Relaxed structures from a DFT study of Sn on Y's site in YF3 (Pnma)

They can include metastable forms and reference structures, such as a clean host or a free molecule. Learned potentials proposed many of the starting structures, and made any amorphous part.

A periodic cell (F72SnY23, charge -2, atomic moments summing to 0.6 μB), relaxed in r2SCAN:
96
Lattice="6.3732 -6.8609 4.3766 -6.3732 -6.8609 -4.3766 6.3732 0 -8.7532" pbc="T T T"
F 2.19 -6.507 -11.395
Y 2.362 -8.569 -10.658
F 1.009 -7.304 -9.269
F 3.05 -5.147 -9.109
Y 5.52 -8.513 -8.997
Y 5.521 -1.792 -8.993
Y 0.818 -5.151 -8.496
F 3.24 -8.487 -8.403
F -1.046 -6.455 -8.153
F 5.324 -6.409 -8.196
F 5.32 -3.894 -8.197
F 5.016 -10.387 -8.045
F 2.12 -10.722 -7.094
F 2.114 -6.423 -7.092
F 8.569 -6.423 -7.087
F 2.114 -3.875 -7.09
F 8.571 -3.876 -7.085
F 8.56 -10.654 -7.01
F 0.131 -8.615 -6.957
Y 4.043 -12.009 -6.87
F 6.512 -8.505 -6.902
F 6.513 -1.804 -6.903
Y 4.001 -5.151 -6.848
Y 2.337 -8.574 -6.311
Y 8.729 -8.586 -6.283
Y 2.334 -1.723 -6.309
F -0.125 -5.149 -6.159
F 6.226 -5.149 -6.165
F 4.223 -7.296 -6.06
F 4.221 -3.005 -6.058
F 6.066 -12.005 -6.009
F -2.118 -7.335 -6.029
F 4.138 -9.847 -5.882
F 4.138 -0.455 -5.884
F 1.063 -9.859 -4.923
F 7.386 -9.852 -4.882
F 1.057 -7.301 -4.944
F 7.424 -7.286 -4.887
F 1.058 -3 -4.945
F 7.425 -3.012 -4.887
F 3.055 -12.011 -4.795
F 3.038 -5.15 -4.777
F 9.356 -5.151 -4.754
F -2.926 -5.147 -4.729
Y -0.841 -8.592 -4.646
Y 5.52 -8.577 -4.647
Y 5.52 -1.72 -4.644
Y 0.88 -12.01 -4.195
Y 0.821 -5.152 -4.097
Y 7.196 -5.15 -4.103
F 9.619 -8.674 -4.023
F -3.042 -8.595 -3.997
F 3.322 -8.507 -3.956
F 3.322 -1.79 -3.953
F -1.092 -10.727 -3.941
F 5.294 -6.429 -3.878
F 5.295 -3.87 -3.875
F 5.327 -10.704 -3.776
F -0.98 -6.474 -3.81
F -0.979 -3.828 -3.811
F 11.405 -6.775 -3.658
F 2.187 -13.312 -2.741
F 2.195 -10.703 -2.747
F 2.119 -6.436 -2.749
F 8.495 -6.437 -2.72
F 2.118 -3.865 -2.749
F 0.187 -8.572 -2.639
F 6.501 -8.543 -2.578
F 0.19 -1.729 -2.645
Y -2.402 -5.155 -2.522
Y 3.997 -5.15 -2.478
Y 4.032 -12.012 -2.433
F 0.026 -11.988 -2.18
Y 2.347 -8.572 -1.908
F 6.228 -5.152 -1.864
Y 2.343 -1.726 -1.91
F -0.154 -5.151 -1.779
F -2.082 -9.816 -1.684
F 4.257 -9.825 -1.652
F -2.082 -7.285 -1.658
F 4.232 -7.282 -1.683
F -2.085 -3.015 -1.666
F 4.23 -3.016 -1.688
F 0.984 -9.717 -0.548
F 7.44 -7.298 -0.546
F 1.062 -7.242 -0.535
F 2.967 -5.15 -0.504
F 1.059 -3.058 -0.536
F 0.98 -0.585 -0.547
Y 5.537 -8.567 -0.273
Sn 0.657 -12.012 0.013
Y 0.874 -5.149 0.294
F 3.332 -8.568 0.381
F 5.288 -6.438 0.455
Y 4.144 -5.149 2.042
F 4.288 -7.342 2.704

A periodic cell (F72SnY23, charge +1), relaxed in HSE06:
96
Lattice="6.3732 -6.8609 4.3766 -6.3732 -6.8609 -4.3766 6.3732 0 -8.7532" pbc="T T T"
F 1.978 -6.343 -11.578
Y 2.332 -8.606 -10.673
F 1.064 -7.305 -9.306
F 3.007 -5.145 -9.176
Y 5.553 -8.557 -9.03
Y 5.553 -1.732 -9.03
Y 0.829 -5.145 -8.47
F 3.373 -8.596 -8.347
F 5.555 -13.212 -8.169
F 5.556 -10.799 -8.168
F -1.056 -6.437 -8.217
F 5.326 -6.419 -8.246
F 5.326 -3.87 -8.247
F 8.352 -10.807 -7.202
F 2.144 -10.732 -7.083
F 2.146 -6.425 -7.101
F 8.539 -6.41 -7.08
F 2.147 -3.865 -7.101
F 8.539 -3.88 -7.08
F 0.146 -8.561 -6.971
F 6.534 -8.55 -6.978
F 6.534 -1.74 -6.979
Y 4.052 -12.006 -6.814
Y 4.032 -5.146 -6.817
Y 2.348 -8.565 -6.307
Y 8.705 -8.545 -6.296
Y 2.347 -1.724 -6.307
F -0.177 -5.145 -6.173
F 6.24 -5.145 -6.184
F 6.201 -12.006 -6.089
F 4.257 -9.853 -6.069
F 4.257 -0.437 -6.069
F -2.172 -7.27 -6.016
F 4.243 -7.29 -6.034
F 4.243 -3 -6.034
F 1.03 -9.836 -4.935
F 7.437 -9.846 -4.929
F 1.02 -7.287 -4.903
F 7.434 -7.283 -4.906
F -5.298 -7.214 -4.943
F -3.609 -5.145 -4.86
F 1.02 -3.003 -4.903
F 7.433 -3.007 -4.906
F 3.076 -12.006 -4.79
F 3.025 -5.145 -4.766
F 9.503 -5.144 -4.709
Y -0.852 -8.567 -4.637
Y 5.539 -8.573 -4.649
Y 5.539 -1.718 -4.649
Y 0.873 -12.005 -4.197
Y 0.817 -5.145 -4.112
Y 7.22 -5.145 -4.099
F -3.04 -8.566 -3.951
F 3.338 -8.574 -3.999
F 9.746 -8.554 -3.97
F 3.338 -1.717 -3.998
F -0.989 -10.741 -3.766
F 5.317 -10.714 -3.841
F -1.11 -6.406 -3.84
F 5.329 -6.424 -3.843
F -1.11 -3.883 -3.839
F 5.329 -3.866 -3.843
F 2.134 -13.294 -2.798
F 2.134 -10.717 -2.798
F 2.128 -6.427 -2.72
F 8.518 -6.418 -2.706
F 2.128 -3.863 -2.72
F 6.52 -8.589 -2.594
F 0.123 -8.548 -2.551
F 0.123 -1.74 -2.551
Y 4.008 -12.006 -2.515
Y 4.011 -5.146 -2.47
Y -2.359 -5.146 -2.413
Y 2.349 -8.584 -1.949
Y 2.349 -1.706 -1.949
F -0.167 -5.145 -1.791
F 6.212 -5.145 -1.806
F -2.225 -7.279 -1.664
F -2.226 -3.011 -1.664
F -0.051 -12.005 -1.584
F -2.116 -9.876 -1.6
F 4.201 -9.881 -1.639
F 4.23 -7.299 -1.632
F 4.23 -2.991 -1.632
F 1.075 -9.934 -0.567
F 7.404 -7.314 -0.559
F 1.072 -7.318 -0.518
F 1.071 -2.971 -0.518
F 3.057 -5.145 -0.384
Y 5.521 -8.584 -0.26
Sn 0.859 -12.006 0.23
Y 0.855 -5.145 0.268
F 3.334 -8.585 0.426
F 5.383 -6.409 0.611
Y 4.042 -5.144 1.94
F 4.257 -7.273 2.777

A periodic cell (F72SnY23, net moment 1 μB), relaxed in HSE06:
96
Lattice="6.3732 -6.8609 4.3766 -6.3732 -6.8609 -4.3766 6.3732 0 -8.7532" pbc="T T T"
F 2.135 -6.421 -11.484
Y 2.347 -8.575 -10.678
F 1.052 -7.299 -9.285
F 3.036 -5.145 -9.138
Y 5.54 -8.575 -9.019
Y 5.541 -1.716 -9.019
Y 0.83 -5.144 -8.478
F 3.341 -8.579 -8.356
F 5.353 -10.726 -8.218
F -1.052 -6.439 -8.198
F 5.327 -6.424 -8.222
F 5.326 -3.865 -8.221
F 2.144 -10.729 -7.097
F 8.509 -10.729 -7.107
F 2.14 -6.425 -7.094
F 8.516 -6.422 -7.099
F 2.14 -3.865 -7.094
F 8.516 -3.868 -7.099
F 0.148 -8.577 -6.96
F 6.523 -8.566 -6.957
F 6.523 -1.724 -6.956
Y 4.05 -12.004 -6.836
Y 4.03 -5.145 -6.83
Y 2.346 -8.575 -6.299
Y 8.72 -8.577 -6.301
Y 2.345 -1.716 -6.299
F -0.154 -5.145 -6.168
F 6.229 -5.145 -6.173
F 6.154 -12.006 -6.069
F 4.234 -9.849 -6.032
F -2.153 -7.295 -6.024
F 4.235 -7.293 -6.032
F 4.234 -2.997 -6.032
F 4.233 -0.441 -6.032
F 1.045 -9.852 -4.916
F 7.425 -9.851 -4.908
F -5.313 -7.298 -4.924
F 1.04 -7.293 -4.909
F 7.428 -7.293 -4.91
F 1.04 -2.996 -4.909
F 7.428 -2.996 -4.911
F 3.05 -12.006 -4.77
F -3.37 -5.145 -4.791
F 3.035 -5.145 -4.769
F 9.42 -5.145 -4.769
Y -0.843 -8.574 -4.642
Y 5.538 -8.574 -4.648
Y 5.539 -1.717 -4.648
Y 0.844 -12.005 -4.132
Y 0.828 -5.145 -4.106
Y 7.215 -5.144 -4.108
F -3.032 -8.583 -3.975
F 3.335 -8.57 -3.987
F 9.715 -8.571 -3.98
F 3.335 -1.719 -3.987
F -1.037 -10.73 -3.831
F 5.322 -10.712 -3.821
F -1.063 -6.422 -3.841
F 5.328 -6.425 -3.845
F 11.726 -6.425 -3.841
F -1.063 -3.868 -3.84
F 5.327 -3.865 -3.845
F 2.14 -13.288 -2.742
F 2.139 -10.723 -2.742
F 2.137 -6.423 -2.725
F 8.517 -6.422 -2.72
F 2.137 -3.867 -2.726
F 0.145 -8.57 -2.582
F 6.521 -8.573 -2.584
F 0.145 -1.719 -2.583
Y 4.024 -12.005 -2.473
Y 4.023 -5.145 -2.465
Y -2.355 -5.145 -2.442
Y 2.349 -8.568 -1.932
Y 2.348 -1.722 -1.931
F -0.121 -12.006 -1.781
F -0.152 -5.145 -1.795
F 6.224 -5.145 -1.8
F 4.234 -7.292 -1.652
F 4.234 -2.998 -1.652
F -2.136 -9.859 -1.648
F 4.221 -9.856 -1.647
F -2.145 -7.296 -1.648
F -2.145 -2.994 -1.648
F 1.06 -9.852 -0.548
F 1.051 -7.296 -0.535
F 7.419 -7.297 -0.539
F 1.051 -2.994 -0.535
F 3.041 -5.145 -0.394
Y 5.53 -8.578 -0.267
Sn 0.871 -12.005 0.19
Y 0.838 -5.144 0.265
F 3.341 -8.567 0.402
F 5.336 -6.421 0.545
Y 4.024 -5.144 1.921
F 4.237 -7.292 2.728

A periodic cell (F72SnY23, charge -1), relaxed in HSE06:
96
Lattice="6.3732 -6.8609 4.3766 -6.3732 -6.8609 -4.3766 6.3732 0 -8.7532" pbc="T T T"
F 2.245 -6.476 -11.402
Y 2.37 -8.572 -10.662
F 1.044 -7.298 -9.267
F 3.061 -5.146 -9.11
Y 5.536 -8.582 -8.998
Y 5.537 -1.711 -8.998
Y 0.838 -5.145 -8.473
F 3.311 -8.554 -8.368
F 5.179 -10.651 -8.202
F -1.04 -6.444 -8.167
F 5.326 -6.427 -8.194
F 5.325 -3.864 -8.193
F 2.156 -10.726 -7.108
F 2.141 -6.428 -7.087
F 8.499 -6.437 -7.117
F 2.141 -3.864 -7.087
F 8.499 -3.855 -7.117
F 8.619 -10.677 -7.025
F 0.156 -8.594 -6.949
F 6.52 -8.566 -6.927
F 6.521 -1.725 -6.927
Y 4.049 -12.005 -6.824
Y 4.025 -5.146 -6.837
Y 2.356 -8.584 -6.294
Y 8.742 -8.583 -6.286
Y 2.354 -1.709 -6.294
F -0.127 -5.146 -6.157
F 6.224 -5.146 -6.16
F 6.115 -12.007 -6.018
F 4.219 -9.845 -5.983
F -2.131 -7.314 -6.02
F 4.234 -7.297 -6.027
F 4.233 -2.994 -6.027
F 4.219 -0.447 -5.983
F 1.068 -9.869 -4.908
F 7.418 -9.854 -4.89
F 1.072 -7.303 -4.922
F 7.427 -7.296 -4.903
F 1.072 -2.989 -4.921
F 7.427 -2.995 -4.903
F 3.053 -5.146 -4.775
F 9.358 -5.146 -4.839
F 3.035 -12.007 -4.748
F -3.091 -5.146 -4.716
Y -0.826 -8.581 -4.649
Y 5.542 -8.579 -4.641
Y 5.543 -1.715 -4.64
Y 0.832 -12.006 -4.087
Y 0.855 -5.146 -4.107
Y 7.224 -5.145 -4.11
F -3.015 -8.602 -3.983
F 3.34 -8.567 -3.973
F 9.685 -8.598 -3.991
F 3.34 -1.724 -3.973
F -1.078 -10.72 -3.914
F 5.333 -10.709 -3.79
F 11.552 -6.503 -3.825
F -0.986 -6.445 -3.824
F 5.33 -6.425 -3.849
F 5.33 -3.867 -3.849
F -0.986 -3.846 -3.824
F 2.149 -13.284 -2.685
F 2.149 -10.73 -2.685
F 2.155 -6.418 -2.735
F 8.53 -6.426 -2.732
F 2.156 -3.874 -2.735
F 0.179 -8.592 -2.625
F 6.529 -8.558 -2.573
F 0.179 -1.699 -2.626
Y -2.32 -5.145 -2.457
Y 4.043 -5.146 -2.456
Y 4.037 -12.006 -2.434
F -0.194 -12.007 -1.982
Y 2.35 -8.558 -1.918
Y 2.349 -1.735 -1.917
F -0.136 -5.146 -1.789
F 6.244 -5.146 -1.81
F -2.132 -9.855 -1.682
F 4.241 -7.292 -1.678
F 4.241 -3 -1.679
F 4.243 -9.838 -1.644
F -2.071 -7.312 -1.638
F -2.07 -2.979 -1.638
F 1.034 -7.246 -0.563
F 1.035 -3.045 -0.563
F 1.058 -9.716 -0.523
F 7.441 -7.283 -0.531
F 1.058 -0.575 -0.522
F 3.032 -5.146 -0.403
Y 5.547 -8.573 -0.274
Sn 0.888 -12.006 0.198
Y 0.824 -5.145 0.268
F 3.358 -8.55 0.394
F 5.295 -6.433 0.463
Y 4.008 -5.144 1.883
F 4.241 -7.298 2.694

A periodic cell (F72SnY23, charge -2, net moment 1 μB), relaxed in HSE06:
96
Lattice="6.3732 -6.8609 4.3766 -6.3732 -6.8609 -4.3766 6.3732 0 -8.7532" pbc="T T T"
F 2.305 -6.474 -11.414
Y 2.35 -8.538 -10.671
F 1.001 -7.267 -9.272
F 3.035 -5.138 -9.07
Y 5.512 -8.588 -8.988
Y 5.514 -1.688 -8.988
F 3.254 -8.505 -8.394
Y 0.767 -5.137 -8.436
F 5.023 -10.553 -8.216
F 5.303 -6.419 -8.186
F 5.303 -3.857 -8.186
F -1.099 -6.45 -8.096
F 2.148 -10.712 -7.151
F 2.108 -6.418 -7.077
F 8.475 -6.436 -7.12
F 2.109 -3.858 -7.077
F 8.475 -3.84 -7.12
F 8.677 -10.663 -7.036
F 0.134 -8.576 -6.96
Y 4.081 -11.997 -6.871
F 6.495 -8.552 -6.918
Y 3.993 -5.138 -6.851
F 6.495 -1.724 -6.918
Y 2.339 -8.585 -6.319
Y 8.722 -8.6 -6.294
Y 2.337 -1.691 -6.319
F 6.203 -5.138 -6.166
F -0.141 -5.138 -6.129
F 4.183 -9.822 -5.957
F -2.162 -7.309 -5.961
F 4.21 -7.286 -6.036
F 4.21 -2.989 -6.036
F 4.182 -0.454 -5.957
F 6 -11.999 -5.885
F 1.039 -9.864 -4.958
F 7.375 -9.869 -4.895
F 1.095 -7.313 -4.936
F 7.4 -7.3 -4.912
F 9.312 -5.138 -4.895
F 1.095 -2.963 -4.937
F 7.4 -2.976 -4.912
F 2.971 -11.999 -4.845
F 3.058 -5.138 -4.775
Y -0.826 -8.572 -4.634
Y 5.516 -8.583 -4.639
Y 5.517 -1.694 -4.638
F -2.642 -5.135 -4.548
Y 0.833 -11.998 -4.116
Y 0.87 -5.138 -4.116
Y 7.218 -5.137 -4.127
F -1.093 -10.714 -3.95
F -3.023 -8.618 -3.98
F 9.628 -8.631 -4.017
F 3.34 -8.526 -3.954
F 3.341 -1.75 -3.954
F 5.317 -6.415 -3.856
F 5.317 -3.861 -3.856
F 11.396 -6.584 -3.838
F 5.274 -10.687 -3.72
F -0.846 -6.503 -3.711
F -0.845 -3.772 -3.709
F 2.163 -13.336 -2.798
F 2.163 -10.661 -2.797
F 8.522 -6.424 -2.774
F 2.156 -6.405 -2.734
F 2.156 -3.87 -2.734
F 0.193 -8.636 -2.631
F 6.507 -8.56 -2.584
F 0.194 -1.637 -2.632
Y 4.04 -5.138 -2.454
Y -2.278 -5.138 -2.393
Y 3.961 -11.998 -2.334
F -0.241 -11.999 -2.046
Y 2.34 -8.541 -1.907
Y 2.339 -1.735 -1.906
F 6.242 -5.138 -1.835
F -2.157 -9.832 -1.723
F 4.24 -7.281 -1.684
F -0.119 -5.139 -1.723
F 4.239 -2.994 -1.685
F 4.213 -9.827 -1.586
F -2.057 -7.313 -1.619
F -2.057 -2.963 -1.618
F 7.412 -7.272 -0.582
F 1.017 -7.221 -0.568
F 1.016 -3.055 -0.569
F 1.041 -9.655 -0.5
F 1.041 -0.622 -0.499
F 3.021 -5.138 -0.399
Y 5.548 -8.566 -0.259
Sn 1.069 -11.999 -0.024
Y 0.809 -5.138 0.295
F 3.351 -8.519 0.397
F 5.28 -6.423 0.426
Y 3.992 -5.137 1.867
F 4.216 -7.305 2.654

A periodic cell (F72SnY23, charge -3), relaxed in HSE06:
96
Lattice="6.3732 -6.8609 4.3766 -6.3732 -6.8609 -4.3766 6.3732 0 -8.7532" pbc="T T T"
F 2.226 -6.535 -11.349
Y 2.365 -8.572 -10.654
F 0.965 -7.303 -9.294
F 3.046 -5.14 -9.11
Y 5.53 -8.444 -9.005
Y 5.528 -1.837 -9.006
Y 0.81 -5.141 -8.541
F 3.188 -8.418 -8.443
F 5.333 -6.379 -8.185
F 5.333 -3.9 -8.185
F -1.018 -6.443 -8.128
F 4.968 -10.139 -7.89
Y 4.097 -12.003 -7.062
F 2.128 -10.717 -7.122
F 2.098 -6.407 -7.119
F 8.606 -6.408 -7.076
F 2.097 -3.875 -7.118
F 8.606 -3.872 -7.076
F 8.6 -10.609 -6.972
F 0.123 -8.624 -6.971
F 6.562 -8.413 -6.91
Y 3.982 -5.141 -6.87
F 6.563 -1.862 -6.909
Y 2.326 -8.576 -6.354
Y 2.325 -1.703 -6.358
Y 8.736 -8.571 -6.279
F 6.21 -5.14 -6.154
F 4.197 -7.291 -6.074
F -0.133 -5.139 -6.137
F 4.197 -2.986 -6.077
F 6.029 -12.008 -6.03
F -2.106 -7.345 -6.014
F 4.055 -9.825 -5.774
F 4.047 -0.454 -5.758
F 1.067 -7.307 -4.976
F 1.069 -2.972 -4.975
F 1.071 -9.849 -4.946
F 7.332 -9.843 -4.923
F 7.404 -7.272 -4.873
F 7.404 -3.009 -4.874
F 3.051 -11.998 -4.774
F 3.022 -5.138 -4.808
F 9.291 -5.139 -4.772
F -2.847 -5.14 -4.747
Y -0.826 -8.591 -4.641
Y 5.493 -8.567 -4.648
Y 5.494 -1.713 -4.646
Y 0.923 -12.001 -4.225
F 9.552 -8.736 -4.074
Y 0.822 -5.141 -4.107
Y 7.167 -5.14 -4.096
F -3.027 -8.584 -3.991
F -1.059 -10.704 -3.907
F 3.352 -8.449 -3.886
F 5.276 -6.414 -3.875
F 5.276 -3.866 -3.876
F 3.356 -1.837 -3.879
F 5.352 -10.699 -3.756
F -0.944 -6.474 -3.806
F -0.943 -3.807 -3.807
F 11.311 -7.021 -3.505
F 2.216 -13.33 -2.751
F 2.218 -10.672 -2.751
F 2.123 -6.421 -2.766
F 2.121 -3.861 -2.763
F 0.22 -8.546 -2.661
F 8.502 -6.425 -2.747
F 0.22 -1.735 -2.66
F 6.497 -8.52 -2.597
Y -2.427 -5.142 -2.562
Y 3.982 -5.141 -2.476
Y 4.034 -12.001 -2.445
F 0.105 -11.994 -2.228
Y 2.359 -8.561 -1.89
F 6.223 -5.14 -1.868
Y 2.358 -1.72 -1.889
F -0.162 -5.14 -1.761
F -2.055 -7.266 -1.672
F 4.232 -7.253 -1.654
F -2.052 -3.017 -1.675
F 4.23 -3.028 -1.653
F -2.067 -9.793 -1.64
F 4.269 -9.797 -1.639
F 0.941 -9.668 -0.561
F 7.444 -7.291 -0.571
F 0.938 -0.611 -0.559
F 1.081 -7.208 -0.536
F 2.95 -5.141 -0.543
F 1.081 -3.072 -0.535
Y 5.548 -8.551 -0.266
Sn 0.458 -12.005 -0.034
Y 0.91 -5.141 0.312
F 3.347 -8.558 0.384
F 5.317 -6.438 0.474
Y 4.235 -5.142 2.148
F 4.303 -7.353 2.735

A periodic cell (F72SnY23, charge +1), relaxed in DD-RSH-CAM:
96
Lattice="6.3732 -6.8609 4.3766 -6.3732 -6.8609 -4.3766 6.3732 0 -8.7532" pbc="T T T"
F 1.96 -6.324 -11.623
Y 2.327 -8.614 -10.676
F 1.054 -7.315 -9.32
F 2.977 -5.145 -9.2
Y 5.556 -8.552 -9.027
Y 5.556 -1.738 -9.027
Y 0.827 -5.145 -8.452
F 3.396 -8.599 -8.329
F -1.046 -6.445 -8.182
F 5.339 -6.414 -8.236
F 5.339 -3.876 -8.236
F 5.621 -13.199 -8.135
F 5.622 -10.813 -8.135
F 8.333 -10.828 -7.247
F 2.158 -10.738 -7.091
F 2.167 -6.422 -7.11
F 8.558 -6.404 -7.09
F 2.167 -3.868 -7.11
F 8.558 -3.886 -7.09
F 0.163 -8.563 -6.989
F 6.551 -8.54 -7
F 6.551 -1.749 -7
Y 4.068 -12.006 -6.804
Y 4.044 -5.145 -6.801
Y 2.346 -8.566 -6.313
Y 8.7 -8.537 -6.299
Y 2.346 -1.724 -6.313
F -0.192 -5.145 -6.152
F 6.237 -5.145 -6.173
F 4.249 -9.846 -6.055
F 4.248 -0.443 -6.055
F 6.126 -12.006 -5.982
F -2.197 -7.275 -5.996
F 4.235 -7.292 -6.017
F 4.235 -2.998 -6.017
F 1.013 -9.83 -4.952
F -5.308 -7.235 -4.982
F 7.427 -9.836 -4.943
F 1.002 -7.29 -4.916
F 7.425 -7.282 -4.919
F 1.002 -3 -4.916
F 7.425 -3.008 -4.919
F 3.077 -12.006 -4.801
F 3.015 -5.145 -4.776
F 9.51 -5.145 -4.717
Y -0.863 -8.565 -4.63
Y 5.535 -8.574 -4.641
Y 5.535 -1.717 -4.641
Y 0.88 -12.005 -4.22
Y 0.815 -5.145 -4.119
Y 7.228 -5.144 -4.101
F 3.346 -8.571 -3.991
F 9.769 -8.551 -3.952
F 3.346 -1.718 -3.99
F -3.025 -8.568 -3.924
F -0.976 -10.748 -3.756
F 5.327 -10.706 -3.805
F -1.101 -6.402 -3.819
F 5.342 -6.419 -3.831
F -1.101 -3.888 -3.819
F 5.342 -3.871 -3.831
F 2.143 -13.293 -2.829
F 2.143 -10.718 -2.829
F 2.138 -6.42 -2.738
F 8.531 -6.412 -2.715
F 2.138 -3.869 -2.738
F 6.537 -8.587 -2.612
F 0.12 -8.539 -2.565
F 0.12 -1.75 -2.564
Y 4.006 -12.005 -2.522
Y 4.013 -5.144 -2.467
Y -2.349 -5.145 -2.39
Y 2.338 -8.582 -1.967
Y 2.338 -1.708 -1.967
F -0.181 -5.145 -1.769
F 6.203 -5.145 -1.804
F -2.254 -7.276 -1.651
F -2.255 -3.014 -1.651
F -0.065 -12.006 -1.562
F -2.119 -9.875 -1.581
F 4.176 -9.876 -1.619
F 4.215 -7.309 -1.623
F 4.215 -2.981 -1.623
F 1.065 -9.914 -0.606
F 7.386 -7.321 -0.575
F 2.727 -12.006 -0.545
F 1.062 -7.316 -0.534
F 1.062 -2.973 -0.534
F 3.041 -5.145 -0.405
Y 5.51 -8.586 -0.253
Sn 0.877 -12.006 0.195
Y 0.861 -5.144 0.265
F 3.349 -8.582 0.453
F 5.397 -6.402 0.621
Y 4.052 -5.144 1.944
F 4.254 -7.276 2.795

A periodic cell (F72SnY23, net moment 1 μB), relaxed in DD-RSH-CAM:
96
Lattice="6.3732 -6.8609 4.3766 -6.3732 -6.8609 -4.3766 6.3732 0 -8.7532" pbc="T T T"
F 2.223 -6.439 -11.492
Y 2.351 -8.563 -10.681
F 1.041 -7.299 -9.295
F 3.031 -5.145 -9.124
Y 5.528 -8.588 -8.997
Y 5.528 -1.703 -8.997
Y 0.831 -5.144 -8.466
F 3.351 -8.574 -8.338
F 5.332 -10.72 -8.217
F -1.041 -6.448 -8.163
F 5.348 -6.419 -8.198
F 5.348 -3.87 -8.198
F 2.153 -10.732 -7.115
F 8.596 -10.711 -7.116
F 2.153 -6.422 -7.095
F 8.528 -6.418 -7.122
F 2.153 -3.868 -7.095
F 8.528 -3.872 -7.122
F 0.157 -8.575 -6.973
F 6.544 -8.577 -6.975
F 6.544 -1.712 -6.975
Y 4.059 -12.005 -6.844
Y 4.038 -5.144 -6.812
Y 2.341 -8.575 -6.308
Y 8.725 -8.588 -6.304
Y 2.342 -1.716 -6.308
F 6.221 -5.145 -6.155
F -0.177 -5.145 -6.145
F 6.059 -12.006 -5.954
F 4.219 -9.835 -6.016
F -2.177 -7.29 -6.002
F 4.225 -7.295 -6.015
F 4.225 -2.995 -6.015
F 4.219 -0.454 -6.016
F -5.323 -7.262 -4.955
F 7.414 -9.851 -4.918
F 1.029 -9.846 -4.942
F 1.02 -7.295 -4.916
F 7.414 -7.302 -4.93
F -3.498 -5.145 -4.89
F 1.02 -2.994 -4.916
F 7.414 -2.988 -4.93
F 3.052 -12.006 -4.792
F 3.018 -5.145 -4.776
F 9.393 -5.145 -4.811
Y -0.85 -8.569 -4.635
Y 5.535 -8.575 -4.641
Y 5.535 -1.716 -4.642
Y 0.866 -12.005 -4.186
Y 0.825 -5.144 -4.11
Y 7.226 -5.144 -4.121
F -3.018 -8.592 -3.963
F 3.346 -8.565 -3.969
F 9.724 -8.576 -3.962
F 3.346 -1.724 -3.969
F -1.008 -10.744 -3.803
F 5.332 -10.703 -3.786
F -1.069 -6.409 -3.821
F 5.341 -6.42 -3.832
F 11.705 -6.431 -3.841
F -1.069 -3.881 -3.821
F 5.341 -3.87 -3.832
F 2.146 -13.285 -2.785
F 2.146 -10.726 -2.785
F 2.146 -6.419 -2.733
F 8.526 -6.419 -2.738
F 2.146 -3.871 -2.733
F 0.164 -8.574 -2.602
F 6.53 -8.575 -2.596
F 0.164 -1.715 -2.602
Y 4.025 -12.005 -2.5
Y 4.025 -5.144 -2.469
Y -2.344 -5.144 -2.383
Y 2.347 -8.571 -1.945
Y 2.347 -1.72 -1.945
F -0.146 -5.145 -1.775
F 6.207 -5.145 -1.796
F -0.087 -12.006 -1.726
F -2.147 -9.86 -1.643
F 4.196 -9.861 -1.626
F -2.129 -7.31 -1.614
F 4.225 -7.295 -1.637
F -2.129 -2.98 -1.615
F 4.226 -2.994 -1.637
F 1.051 -9.889 -0.578
F 7.402 -7.304 -0.565
F 1.037 -7.321 -0.545
F 1.037 -2.969 -0.545
F 3.033 -5.145 -0.411
Y 5.523 -8.582 -0.259
Sn 0.893 -12.006 0.09
Y 0.842 -5.144 0.262
F 3.355 -8.558 0.414
F 5.365 -6.407 0.573
Y 4.013 -5.144 1.918
F 4.226 -7.291 2.734
